Relaxed structures: Hf2PdSi2

Films of Hf2PdSi2 were cut with (010) or (100) faces. Each has the bulk's composition, and bare surfaces. Indices refer to the conventional cell of the ordered crystal (C2/m). The in-plane lattice was held at the bulk's, and all atoms relaxed.

The (010) surface of Hf2PdSi2 (C2/m), 7.8 Å film, relaxed in r2SCAN:
40
Lattice="10.0858 0.0059 0 -4.3049 8.3905 0 0 0 18.8483" pbc="T T F"
Si 1.148 0.58 6.283
Si 4.633 7.816 6.283
Pd 0.721 3.034 6.445
Pd 5.06 5.362 6.445
Si 8.341 3.102 6.498
Si -2.56 5.295 6.498
Hf 3.681 2.66 6.596
Hf 2.099 5.736 6.596
Hf 6.521 0.69 6.74
Hf -0.74 7.707 6.74
Hf 9.284 1.422 8.351
Hf 6.387 3.4 8.402
Si 1.824 3.696 8.392
Si 3.957 4.7 8.392
Hf -0.606 4.997 8.402
Hf -3.504 6.974 8.351
Pd 2.19 1.2 8.505
Pd 3.591 7.196 8.505
Si 4.66 1.145 8.575
Si 1.121 7.252 8.575
Pd 0.701 2.998 10.343
Si 8.316 3.059 10.273
Si -2.535 5.337 10.273
Pd 5.08 5.398 10.343
Hf 6.59 0.805 10.446
Hf -0.809 7.592 10.446
Si 1.066 0.502 10.457
Hf 3.692 2.782 10.497
Hf 2.089 5.615 10.497
Si 4.715 7.895 10.457
Hf 6.455 3.514 12.108
Hf -0.675 4.882 12.108
Hf 9.295 1.544 12.253
Hf -3.514 6.852 12.253
Si 4.635 1.103 12.351
Pd 2.169 1.164 12.404
Pd 3.612 7.232 12.404
Si 1.146 7.294 12.351
Si 1.742 3.618 12.566
Si 4.039 4.778 12.566

The (010) surface of Hf2PdSi2 (C2/m), 7.8 Å film, relaxed in PBEsol:
40
Lattice="10.0411 -0.0005 0 -4.2911 8.3317 0 0 0 18.8483" pbc="T T F"
Si 1.144 0.587 6.296
Si 4.606 7.744 6.296
Pd 0.698 3.02 6.442
Pd 5.052 5.312 6.442
Si 8.288 3.047 6.499
Si -2.538 5.284 6.499
Hf 3.675 2.651 6.6
Hf 2.075 5.681 6.6
Hf 6.494 0.685 6.76
Hf -0.744 7.646 6.76
Hf 9.247 1.401 8.361
Hf 6.355 3.383 8.399
Si 1.811 3.656 8.392
Si 3.938 4.675 8.392
Hf -0.605 4.948 8.399
Hf -3.497 6.93 8.361
Pd 2.184 1.184 8.505
Pd 3.566 7.147 8.505
Si 4.642 1.147 8.582
Si 1.108 7.185 8.582
Pd 0.691 2.981 10.343
Si 8.274 3.019 10.267
Si -2.524 5.313 10.267
Pd 5.059 5.35 10.343
Hf 6.561 0.782 10.45
Hf -0.811 7.549 10.45
Si 1.063 0.509 10.456
Hf 3.669 2.764 10.488
Hf 2.08 5.567 10.488
Si 4.686 7.822 10.456
Hf 6.422 3.48 12.089
Hf -0.672 4.851 12.089
Hf 9.241 1.515 12.248
Hf -3.491 6.817 12.248
Si 4.628 1.118 12.349
Si 1.122 7.213 12.349
Pd 2.177 1.146 12.406
Pd 3.573 7.185 12.406
Si 1.731 3.579 12.553
Si 4.019 4.753 12.553
